NaSiVO5 (C2/c)

The starting structure is that of NaGeSbO5 (C2/c), with Sb replaced by V, and Ge replaced by Si.

VASP relaxed the atoms and the lattice in PBE+U, with PBE PAW potentials (O, Na_pv, Si, V_pv), a 520 eV cutoff, Gaussian smearing of 0.05 eV, U = 3.25 eV on V d and 5×5×4 k-points along the computed cell's own vectors. r2SCAN was run once at that geometry, with no U, from the same starting spins. The spins are collinear and spin–orbit coupling is left out, so no moment has an orbital part. An atom's moment is the part within a sphere round it, so the atoms' moments needn't add up to the cell's.

Computing times, on virtual CPUs of a shared Intel Xeon server
Method | k-points | Work | Runs | Total CPU time
PBE+U (VASP) | 5×5×4 | 1 cell of 16 atoms, relaxed | 3 | 26 min
r2SCAN (VASP) | 5×5×4 | 1 cell of 16 atoms, fixed geometry | 1 | 35 min
A total includes any relaxation, mostly from another method's geometry, and further runs for band edges, spin states, other properties or references, whose cells and meshes can differ.

A machine-learned potential finds that the relaxed structure, once disturbed, distorts and gains about 21 meV per atom or more. The PBE+U formation energy is against the pure elements, each relaxed by the same method but with no U on V. It includes the fitted corrections of Wang et al. (2021) that the Materials Project uses: −0.687 eV for each O and −1.700 eV for each V. In a test on known compounds, such values lay typically 0.05 eV per atom from measured enthalpies, and over 0.18 in one case of ten. It doesn't show whether the crystal is stable against other compounds.

The crystal is monoclinic (C2/c). Its 16-atom cell in JSON:
{"lattice_angstrom": [[3.3269, -4.2919, -0.0157], [3.3269, 4.2919, -0.0157], [-3.019, 0.0, 6.413]], "species": ["O", "O", "O", "O", "O", "O", "O", "O", "O", "O", "Na", "Na", "Si", "Si", "V", "V"], "fractional": [[0.0584, 0.9416, 0.75], [0.9416, 0.0584, 0.25], [0.1171, 0.7019, 0.3891], [0.2981, 0.8829, 0.1109], [0.8829, 0.2981, 0.6109], [0.7019, 0.1171, 0.8891], [0.3669, 0.2376, 0.5979], [0.7624, 0.6331, 0.9021], [0.6331, 0.7624, 0.4021], [0.2376, 0.3669, 0.0979], [0.3266, 0.6734, 0.75], [0.6734, 0.3266, 0.25], [0.3167, 0.6833, 0.25], [0.6833, 0.3167, 0.75], [0.0, 0.0, 0.5], [0.0, 0.0, 0.0]]}

Spin moments in μB, in the same order of atoms:
PBE+U: 0.00 0.00 0.00 0.00 0.00 0.00 0.00 0.00 0.00 0.00 0.00 0.00 0.00 0.00 0.00 0.00
r2SCAN: 0.00 0.00 0.00 0.00 0.00 0.00 0.00 0.00 0.00 0.00 0.00 0.00 0.00 0.00 0.00 0.00

Property | Method and value
Net spin moment of the 16-atom cell | PBE+U gives 0.00 μB, r2SCAN gives 0.00 μB
Formation energy | PBE+U gives −2.629 eV/atom
Volume | PBE+U gives 11.42 Å³ per atom

In PBE+U the state given has no atom with a moment of 0.1 μB or more, and a gap at the computed k-points. Its spins started with sizes of 3 μB on V. The crystal was first relaxed from a start with parallel spins, and one other pattern of signs was then tried at that geometry. That ended with much the same moments as the first. An order that wasn't tried may lie lower. The relaxation kept the symmetry of the atoms and their starting spins. Any distortions of under 0.02 Å were then averaged out.